Relaxed structures: Ti3CN2

One point defect at a time was put into Ti3CN2: N vacancy; C-on-N antisite; Ti vacancy (next to 6 N). The perfect cell has 24 atoms. Its lattice was held, and the atoms relaxed.

A neutral Ti vacancy (next to 6 N) in Ti3CN2 (P-3m1), 24-atom cell, relaxed in PBE (VASP):
{"group": "P-3m1", "cell": {"a": 6.051, "c": 7.408}, "sites": [["C", "1a", 0, 0, 0], ["C", "3e", 0, 0.5, 0], ["N", "2d", "1/3", "2/3", 0.6604], ["N", "6i", 0.1731, 0.3462, 0.3314], ["Ti", "2d", "1/3", "2/3", 0.1611], ["Ti", "3f", 0, 0.5, 0.5], ["Ti", "6i", 0.1635, 0.3271, 0.8278]]}
